Relaxed structures: NiO2

Sheets with different numbers of (0001) layers were taken from layered NiO2, stacked as in the bulk. Each sheet stands free in vacuum, and its atoms and in-plane lattice relaxed.

NiO2 (R-3m), relaxed in HSE06+D3 (VASP):
{"group": "R-3m", "cell": {"a": 2.761, "c": 13.726}, "sites": [["Ni", "3a", 0, 0, 0], ["O", "6c", 0, 0, 0.2655]]}

NiO2 (R-3m), relaxed in rVV10 (our DFT code):
{"group": "R-3m", "cell": {"a": 2.841, "c": 13.077}, "sites": [["Ni", "3a", 0, 0, 0], ["O", "6c", 0, 0, 0.2608]]}

NiO2 (R-3m), relaxed in r2SCAN+D3(BJ) (our DFT code):
{"group": "R-3m", "cell": {"a": 2.773, "c": 13.273}, "sites": [["Ni", "3a", 0, 0, 0], ["O", "6c", 0, 0, 0.2626]]}

NiO2 (R-3m), relaxed in LDA (CP2K) (doubtful: it relaxed to a cell whose proportions differ from the given one's by over 8%):
{"group": "R-3m", "cell": {"a": 2.762, "c": 12.624}, "sites": [["Ni", "3a", 0, 0, 0], ["O", "6c", 0, 0, 0.2599]]}

A sheet of NiO2 (R-3m), 1 layer, relaxed in HSE06+D3 (VASP):
3
Lattice="2.7576 0 0 -1.3788 2.3882 0 0 0 14.8975" pbc="T T F"
O 0 1.592 6.513
Ni 0 0 7.449
O 1.379 0.796 8.384

A sheet of NiO2 (R-3m), 1 layer, relaxed in rVV10 (our DFT code):
3
Lattice="2.8356 0 0 -1.4178 2.4557 0 0 0 14.8975" pbc="T T F"
O 0 1.637 6.497
Ni 0 0 7.449
O 1.418 0.819 8.401

A sheet of NiO2 (R-3m), 1 layer, relaxed in r2SCAN+D3(BJ) (our DFT code):
3
Lattice="2.7699 0 0 -1.385 2.3988 0 0 0 14.8975" pbc="T T F"
O 0 1.599 6.507
Ni 0 0 7.449
O 1.385 0.8 8.39

A sheet of NiO2 (R-3m), 1 layer, relaxed in LDA (CP2K):
3
Lattice="2.7558 0 0 -1.3779 2.3866 0 0 0 14.8975" pbc="T T F"
O 0 1.591 6.519
Ni 0 0 7.449
O 1.378 0.796 8.379

A sheet of NiO2 (R-3m), 2 layers, relaxed in HSE06+D3 (VASP):
6
Lattice="2.759 0 0 -1.3795 2.3894 0 0 0 19.2562" pbc="T T F"
O 0 1.593 6.393
Ni 0 0 7.328
O 1.38 0.796 8.261
O 0 0 10.996
Ni 1.38 0.796 11.928
O 0 1.593 12.863

A sheet of NiO2 (R-3m), 2 layers, relaxed in rVV10 (our DFT code):
6
Lattice="2.8377 0 0 -1.4189 2.4576 0 0 0 19.2562" pbc="T T F"
O 0 1.638 6.482
Ni 0 0 7.434
O 1.419 0.819 8.383
O 0 0 10.873
Ni 1.419 0.819 11.823
O 0 1.638 12.775

A sheet of NiO2 (R-3m), 2 layers, relaxed in r2SCAN+D3(BJ) (our DFT code):
6
Lattice="2.7714 0 0 -1.3857 2.4001 0 0 0 19.2562" pbc="T T F"
O 0 1.6 6.46
Ni 0 0 7.401
O 1.386 0.8 8.341
O 0 0 10.916
Ni 1.386 0.8 11.855
O 0 1.6 12.796

A sheet of NiO2 (R-3m), 2 layers, relaxed in LDA (CP2K):
6
Lattice="2.7587 0 0 -1.3794 2.3891 0 0 0 19.2562" pbc="T T F"
O 0 1.593 6.592
Ni 0 0 7.522
O 1.379 0.796 8.448
O 0 0 10.808
Ni 1.379 0.796 11.735
O 0 1.593 12.665

A sheet of NiO2 (R-3m), 3 layers, relaxed in HSE06+D3 (VASP):
9
Lattice="2.7588 0 0 -1.3794 2.3892 0 0 0 23.615" pbc="T T F"
O 0 1.593 6.269
Ni 0 0 7.204
O 1.379 0.796 8.136
O 0 0 10.875
Ni 1.379 0.796 11.807
O 0 1.593 12.74
O 1.379 0.796 15.479
Ni 0 1.593 16.411
O 0 0 17.346

A sheet of NiO2 (R-3m), 3 layers, relaxed in rVV10 (our DFT code):
9
Lattice="2.8388 0 0 -1.4194 2.4585 0 0 0 23.615" pbc="T T F"
O 0 1.639 6.478
Ni 0 0 7.43
O 1.419 0.819 8.379
O 0 0 10.858
Ni 1.419 0.819 11.807
O 0 1.639 12.757
O 1.419 0.819 15.236
Ni 0 1.639 16.185
O 0 0 17.137

A sheet of NiO2 (R-3m), 3 layers, relaxed in r2SCAN+D3(BJ) (our DFT code):
9
Lattice="2.7719 0 0 -1.386 2.4006 0 0 0 23.615" pbc="T T F"
O 0 1.6 6.425
Ni 0 0 7.366
O 1.386 0.8 8.305
O 0 0 10.868
Ni 1.386 0.8 11.807
O 0 1.6 12.747
O 1.386 0.8 15.31
Ni 0 1.6 16.249
O 0 0 17.19

A sheet of NiO2 (R-3m), 3 layers, relaxed in LDA (CP2K):
9
Lattice="2.7599 0 0 -1.3799 2.3901 0 0 0 23.615" pbc="T T F"
O 0 1.593 6.669
Ni 0 0 7.598
O 1.38 0.797 8.524
O 0 0 10.88
Ni 1.38 0.797 11.807
O 0 1.593 12.735
O 1.38 0.797 15.091
Ni 0 1.593 16.017
O 0 0 16.946

A sheet of NiO2 (R-3m), 4 layers, relaxed in HSE06+D3 (VASP):
12
Lattice="2.7606 0 0 -1.3803 2.3907 0 0 0 27.9737" pbc="T T F"
O 0 1.594 6.154
Ni 0 0 7.088
O 1.38 0.797 8.02
O 0 0 10.761
Ni 1.38 0.797 11.693
O 0 1.594 12.624
O 1.38 0.797 15.349
Ni 0 1.594 16.281
O 0 0 17.213
O 0 1.594 19.954
Ni 0 0 20.886
O 1.38 0.797 21.82

A sheet of NiO2 (R-3m), 4 layers, relaxed in rVV10 (our DFT code):
12
Lattice="2.8396 0 0 -1.4198 2.4592 0 0 0 27.9737" pbc="T T F"
O 0 1.639 6.476
Ni 0 0 7.428
O 1.42 0.82 8.377
O 0 0 10.853
Ni 1.42 0.82 11.803
O 0 1.639 12.752
O 1.42 0.82 15.221
Ni 0 1.639 16.171
O 0 0 17.12
O 0 1.639 19.597
Ni 0 0 20.546
O 1.42 0.82 21.497

A sheet of NiO2 (R-3m), 4 layers, relaxed in r2SCAN+D3(BJ) (our DFT code):
12
Lattice="2.7722 0 0 -1.3861 2.4008 0 0 0 27.9737" pbc="T T F"
O 0 1.601 6.393
Ni 0 0 7.334
O 1.386 0.8 8.273
O 0 0 10.834
Ni 1.386 0.8 11.773
O 0 1.601 12.712
O 1.386 0.8 15.262
Ni 0 1.601 16.2
O 0 0 17.139
O 0 1.601 19.701
Ni 0 0 20.64
O 1.386 0.8 21.581

A sheet of NiO2 (R-3m), 4 layers, relaxed in LDA (CP2K):
12
Lattice="2.76 0 0 -1.38 2.3902 0 0 0 27.9737" pbc="T T F"
O 0 1.593 6.726
Ni 0 0 7.655
O 1.38 0.797 8.581
O 0 0 10.943
Ni 1.38 0.797 11.871
O 0 1.593 12.798
O 1.38 0.797 15.176
Ni 0 1.593 16.103
O 0 0 17.03
O 0 1.593 19.393
Ni 0 0 20.319
O 1.38 0.797 21.248
